KAuI2 (C2/m)

This crystal was built from TlAuI2 (C2/m) by replacing Tl by K.

The geometry is from r2SCAN (our DFT code, 500 eV cutoff) under symmetry constraints. Single-point runs followed with all-electron WC (FLEUR). Values from the hybrid B1WC (VASP) and PBEsol (our DFT code) follow a separate relaxation.

Computing times, on virtual CPUs of a shared AMD EPYC server
Method | k-points | One run
r2SCAN (our DFT code) | 6×6×5 | 52 s on 1 CPU
PBEsol (our DFT code) | 6×6×5 | 38 s on 1 CPU
WC (FLEUR) | 6×6×5 | not given
B1WC (VASP) | 3×3×3 | not given
One run is the wall time to compute the 4-atom cell from scratch, at fixed geometry with those k-points, plus any analysis of its bands, orbitals and charges, which differs between methods. Semilocal runs correct the energies, forces and stresses of B1WC (VASP) for a coarse k-mesh, and a single run's time leaves them out.

The cell's proportions changed by 40% as it relaxed. The B1WC k-mesh misses a band edge, which was reached by a step of 0.11 eV along the r2SCAN bands. Spin-orbit coupling is left out of the properties listed below, though the crystal holds I. The formation energy's elemental references include the I2 molecule. B1WC is a global hybrid on the Wu-Cohen GGA, made for ferroelectric oxides.

The crystal is monoclinic (C2/m). Its primitive cell in extended XYZ format, in Å:
4
Lattice="-1.7784 -3.0158 -3.7044 -1.7784 3.0158 -3.7044 7.3092 0 -0.7845" pbc="T T T"
I 4.403 0 -2.851
I -0.65 0 -5.342
Au 3.655 0 -0.392
K 0 0 0

At 0 K, r2SCAN finds no imaginary vibration at the zone centre.

Property | r2SCAN | B1WC | PBEsol | WC
Band gap (eV) | 3.23 | 3.94 | 2.72 | 2.70
Formation energy (eV/atom) | −0.972 | n/a | −0.838 | n/a
Volume per atom (Å³) | 42.93 | 41.53 | 40.41 | n/a
Mean static permittivity | 5.2 | n/a | 6.0 | n/a
Bulk modulus (GPa) | n/a | n/a | 6 | n/a
Harmonic-mean electron mass (m_e) | 0.355 | n/a | 0.343 | n/a

In r2SCAN the gap is indirect; the valence edge is mainly I p and Au d. SOGGA11 in the program VASP has no result, as its relaxation didn't settle in 14 steps. Local-orbital PBEsol+D3(BJ) in the program SIESTA has no result, as it relaxes the parent to another structure.